Relaxed structures: Ni3C

In Ni3C, one C atom in 8 was replaced by F or Cl. All runs used one cell of 32 atoms, in which the atoms and the lattice relaxed.

F substituting for C in Ni3C (R-3c), 1 in 8, relaxed in r2SCAN:
{"group": "R-3", "cell": {"a": 9.176, "c": 12.84}, "sites": [["C", "3a", 0, 0, 0], ["C", "9d", 0, 0.5, 0.5], ["C", "9e", 0, 0.5, 0], ["F", "3b", 0, 0, 0.5], ["Ni", "18f", 0.0001, 0.1655, 0.0843], ["Ni", "18f", 0.0027, 0.3396, 0.2473], ["Ni", "18f", 0.0045, 0.1636, 0.7467], ["Ni", "18f", 0.0055, 0.8146, 0.5873]]}

F substituting for C in Ni3C (R-3c), 1 in 8, relaxed in PBEsol:
{"group": "R-3", "cell": {"a": 9.137, "c": 12.81}, "sites": [["C", "3a", 0, 0, 0], ["C", "9d", 0, 0.5, 0.5], ["C", "9e", 0, 0.5, 0], ["F", "3b", 0, 0, 0.5], ["Ni", "18f", 0.0005, 0.1655, 0.0844], ["Ni", "18f", 0.0027, 0.3397, 0.2473], ["Ni", "18f", 0.0049, 0.1637, 0.7464], ["Ni", "18f", 0.0058, 0.8148, 0.5871]]}

F substituting for C in Ni3C (R-3c), 1 in 8, relaxed in r2SCAN+rVV10:
{"group": "R-3", "cell": {"a": 9.145, "c": 12.792}, "sites": [["C", "3a", 0, 0, 0], ["C", "9d", 0, 0.5, 0.5], ["C", "9e", 0, 0.5, 0], ["F", "3b", 0, 0, 0.5], ["Ni", "18f", 0.0007, 0.166, 0.0843], ["Ni", "18f", 0.0027, 0.3402, 0.2475], ["Ni", "18f", 0.0043, 0.163, 0.7468], ["Ni", "18f", 0.0058, 0.815, 0.5871]]}

Cl substituting for C in Ni3C (R-3c), 1 in 8, relaxed in r2SCAN:
{"group": "R-3", "cell": {"a": 9.277, "c": 12.814}, "sites": [["C", "3a", 0, 0, 0], ["C", "9d", 0, 0.5, 0.5], ["C", "9e", 0, 0.5, 0], ["Cl", "3b", 0, 0, 0.5], ["Ni", "18f", 0.0004, 0.1637, 0.749], ["Ni", "18f", 0.0007, 0.3358, 0.2489], ["Ni", "18f", 0.0024, 0.8374, 0.9155], ["Ni", "18f", 0.0117, 0.814, 0.5888]]}

Cl substituting for C in Ni3C (R-3c), 1 in 8, relaxed in PBEsol:
{"group": "R-3", "cell": {"a": 9.229, "c": 12.788}, "sites": [["C", "3a", 0, 0, 0], ["C", "9d", 0, 0.5, 0.5], ["C", "9e", 0, 0.5, 0], ["Cl", "3b", 0, 0, 0.5], ["Ni", "18f", 0.0009, 0.1635, 0.7487], ["Ni", "18f", 0.0009, 0.3363, 0.2488], ["Ni", "18f", 0.0017, 0.837, 0.9155], ["Ni", "18f", 0.011, 0.8145, 0.5882]]}

Cl substituting for C in Ni3C (R-3c), 1 in 8, relaxed in r2SCAN+rVV10:
{"group": "R-3", "cell": {"a": 9.249, "c": 12.757}, "sites": [["C", "3a", 0, 0, 0], ["C", "9d", 0, 0.5, 0.5], ["C", "9e", 0, 0.5, 0], ["Cl", "3b", 0, 0, 0.5], ["Ni", "18f", 0.0003, 0.1629, 0.7489], ["Ni", "18f", 0.0005, 0.3364, 0.2491], ["Ni", "18f", 0.0016, 0.8369, 0.9154], ["Ni", "18f", 0.0122, 0.8142, 0.5885]]}
